Relaxed structures: WMoS2Se2

Sheets with different numbers of (100) layers were taken from layered WMoS2Se2, stacked as in the bulk. Indices refer to the conventional cell of the ordered crystal (Cm). On the hexagonal axes of the simpler crystal in which Mo and W aren't told apart, (100) is of the type {0001}. Each sheet stands free in vacuum, and its atoms and in-plane lattice relaxed.

A sheet of WMoS2Se2 (Cm), 1 layer, relaxed in r2SCAN+D3(BJ):
6
Lattice="5.6065 0 0 0 3.2361 0 0 0 16.2471" pbc="T T F"
S 3.742 0 6.511
S 0.931 1.618 6.512
W 5.6 0 8.032
Mo 2.81 1.618 8.04
Se 3.739 0 9.732
Se 0.934 1.618 9.726

A sheet of WMoS2Se2 (Cm), 1 layer, relaxed in PBE+D3(BJ):
6
Lattice="5.578 0 0 0 3.22 0 0 0 16.2471" pbc="T T F"
S 3.72 0 6.497
S 0.929 1.61 6.495
W 5.572 0 8.029
Mo 2.794 1.61 8.038
Se 3.717 0 9.748
Se 0.931 1.61 9.745

A sheet of WMoS2Se2 (Cm), 2 layers, relaxed in r2SCAN+D3(BJ):
12
Lattice="5.6057 0 0 0 3.2358 0 0 0 22.4071" pbc="T T F"
S 3.74 0 6.419
S 0.93 1.618 6.42
W 5.598 0 7.939
Mo 2.809 1.618 7.948
Se 3.738 0 9.639
Se 0.933 1.618 9.633
S 5.602 0 12.766
S 2.807 1.618 12.765
Mo 1.875 0 14.292
W 4.664 1.618 14.283
Se 5.605 0 15.978
Se 2.804 1.618 15.984

A sheet of WMoS2Se2 (Cm), 2 layers, relaxed in PBE+D3(BJ):
12
Lattice="5.5766 0 0 0 3.2192 0 0 0 22.4071" pbc="T T F"
S 3.717 0 6.486
S 0.928 1.61 6.485
W 5.57 0 8.018
Mo 2.793 1.61 8.027
Se 3.715 0 9.736
Se 0.93 1.61 9.731
S 5.576 0 12.669
S 2.79 1.61 12.67
Mo 1.865 0 14.208
W 4.642 1.61 14.199
Se 0.002 0 15.915
Se 2.787 1.61 15.919

A sheet of WMoS2Se2 (Cm), 3 layers, relaxed in r2SCAN+D3(BJ):
18
Lattice="5.6054 0 0 0 3.2357 0 0 0 28.567" pbc="T T F"
S 3.737 0 6.335
S 0.927 1.618 6.335
W 5.594 0 7.855
Mo 2.805 1.618 7.863
Se 0.93 1.618 9.548
Se 3.734 0 9.554
S 5.601 0 12.674
S 2.806 1.618 12.673
Mo 1.874 0 14.2
W 4.663 1.618 14.191
Se 5.604 0 15.884
Se 2.803 1.618 15.891
S 1.875 0 19.009
S 4.67 1.618 19.01
W 3.733 0 20.528
Mo 0.943 1.618 20.537
Se 1.872 0 22.228
Se 4.673 1.618 22.223

A sheet of WMoS2Se2 (Cm), 3 layers, relaxed in PBE+D3(BJ):
18
Lattice="5.5761 0 0 0 3.2189 0 0 0 28.567" pbc="T T F"
S 3.717 0 6.483
S 0.928 1.609 6.481
W 5.569 0 8.015
Mo 2.792 1.609 8.023
Se 3.715 0 9.733
Se 0.93 1.609 9.728
S 5.575 0 12.659
S 2.788 1.609 12.66
Mo 1.864 0 14.197
W 4.64 1.609 14.188
Se 0.001 0 15.901
Se 2.786 1.609 15.906
S 1.86 0 18.834
S 4.646 1.609 18.833
W 3.711 0 20.363
Mo 0.935 1.609 20.372
Se 1.857 0 22.083
Se 4.649 1.609 22.079
